Crystal record: NbCo2Ir (Fm-3m)

This crystal was modelled from NbCo2Al (Fm-3m) by replacing Al by Ir.

VASP relaxed the cell in r2SCAN, with PBE PAW potentials (Co, Nb_sv, Ir), a 450 eV cutoff, Gaussian smearing of 0.1 eV. That geometry also served for AM05+SOC (VASP). A copy was also relaxed with PBEsol (Quantum ESPRESSO).

Computing times, on virtual CPUs of a shared Intel Xeon server
Method | k-points | One run
r2SCAN (VASP) | 11×11×11 | not given
r2SCAN (GPAW) | 11×11×11 | 2.8 min on 8 CPUs
PBEsol (Quantum ESPRESSO) | 11×11×11 | not given
AM05+SOC (VASP) | 11×11×11 | not given
LAK (VASP) | 11×11×11 | not given
TM (VASP) | 11×11×11 | not given
RPA@PBEsol (VASP) | n/a | not given
PBEsol+DMFT (w2dynamics) | 18×18×18 | not given
One run is the wall time to compute the 4-atom cell from scratch, at fixed geometry with those k-points, plus any analysis of its bands, orbitals and charges, which differs between methods. The RPA's time for a cell covers about twenty starts of its program, on the primitive cell and several k-meshes, which count as one run. DMFT's k-points and times are for primitive cells, which can have fewer atoms, and one run covers its bands and all the iterations of its loop.

A machine-learned potential finds that this structure, once disturbed, distorts and gains at least 265 meV per atom. r2SCAN tends to overstate a metal's moments. The Fermi velocity is from interpolated bands, which at times puts it 10 to 20% too low. The density of states is a broadened average over interpolated bands, and can be 20% or more from the value at the Fermi level itself. Bulk NbCo2Ir was computed with parallel spins. At its relaxed geometry under PBEsol, the lower of two antiparallel starts ends within 15 meV per magnetic atom, so the true order is left open. That test may not hold for r2SCAN, which finds much larger moments.

Property | Method and value
Formation energy (eV/atom) | r2SCAN gives −0.135, PBEsol gives −0.011
Spin moment per atom (μB) | r2SCAN gives 1.09, PBEsol gives 0.48, AM05+SOC gives 0.49
Volume per atom (Å³) | r2SCAN gives 13.66, PBEsol gives 12.92
Density of states at E_F (states/eV per atom) | r2SCAN gives 1.08, PBEsol gives 1.99, AM05+SOC gives 2.04
Mean Fermi velocity (10⁵ m/s) | r2SCAN gives 3.1, PBEsol gives 1.8

It has no band gap in r2SCAN, and the states at the Fermi level are mainly Co d, Ir d and Nb d. Dynamical mean-field theory (PBEsol+DMFT in w2dynamics; U = 7.3 eV and J = 0.88 eV on Co d; U = 3 eV and J = 0.48 eV on Nb d) describes the paramagnet at 600 K. Such results depend on U and J. The paramagnet is a metal whose quasiparticles are damped, so its mass enhancement is rough. It has a mass enhancement of 2.7 and unscreened d moments of up to 1.0 μB.

At 0 K, the machine-learned potential PET-OMat-S finds it unstable against strain. The RPA's numerical error is about 5 meV per atom in a crystal with a clear gap and 15 in one without (40 in a magnetic metal), or at times three times that, so it doesn't resolve smaller differences. Its formation energies count from magnetic elements whose own energies can be 0.1 to 0.2 eV per atom off. In RPA@PBEsol (VASP), at the r2SCAN geometry and so with some strain energy, this crystal's formation energy from the elements is −0.033 eV/atom.

The crystal is cubic (Fm-3m). Its primitive cell in POSCAR format:
NbCo2Ir
1.0
0 3.0119 3.0119
3.0119 0 3.0119
3.0119 3.0119 0
Ir Co Nb
1 2 1
Direct
0.5 0.5 0.5
0.25 0.25 0.25
0.75 0.75 0.75
0 0 0